KCrAs2S7 (C2)

The starting structure is that of KCrP2S7 (C2), with P replaced by As.

We optimised the atoms and lattice with plane-wave PBEsol in VASP, keeping the symmetry. We then ran the hybrid HSE06 (VASP) on the result. For comparison we relaxed it with the machine-learned potential SevenNet-0.

Computing times, on virtual CPUs of a shared server
Method | k-points | One run
PBEsol (VASP) | 4×4×4 | 4.8 min on 2 CPUs
mBJ (VASP) | 4×4×4 | 37 min on 2 CPUs
HSE06 (VASP) | 2×2×2 | 7.4 min on 4 CPUs
SevenNet-0 | n/a | under 1 s on 1 CPU
One run is the wall time to compute the 11-atom cell from scratch, at fixed geometry with those k-points, plus any analysis of its bands, orbitals and charges, which differs between methods.

The HSE06 k-mesh misses a band edge, which was reached by a step of 0.11 eV along the PBEsol bands. The formation energy's elemental references include the S8 molecule. In PBEsol, the conduction edge lies off the points of symmetry and was only roughly located, which at times puts the electron mass 10% or more off. The spins were started parallel, and another order may lie lower.

The crystal is monoclinic (C2). Its primitive cell in extended XYZ format, in Å:
11
Lattice="6.6047 0.0002 -0.006 -0.6596 6.5717 -0.006 -0.596 -0.6588 6.2735" pbc="T T T"
S 6.493 0.102 -0.006
S 2.745 0.761 4.852
S 1.757 2.29 1.781
S 3.246 3.936 4.481
S 2.649 5.332 1.204
S 0.308 2.744 5.057
S 4.866 3.106 1.41
K -0.145 5.507 3.131
Cr 2.957 3.3 -0.006
As 0.039 2.33 0.458
As 3.034 5.641 5.803

K has 6 S at 3.35 to 3.40 Å; Cr has 6 S at 2.38 to 2.39 Å; As has 4 S at 2.16 to 2.28 Å.

Band gap (eV): PBEsol gives 0.46, HSE06 gives 2.11
Formation energy (eV/atom): PBEsol gives −0.366, SevenNet-0 gives −0.385
Spin moment per atom (μB): PBEsol gives 0.27, HSE06 gives 0.27
Volume per atom (Å³): PBEsol gives 24.75, SevenNet-0 gives 26.94
Bulk modulus (GPa): SevenNet-0 gives 15
Harmonic-mean electron mass (m_e): PBEsol gives 0.387

In PBEsol the valence edge is mainly Cr d and S p; the conduction edge is mainly Cr d and S p.

At 0 K, SevenNet-0 finds no imaginary vibration at the zone centre.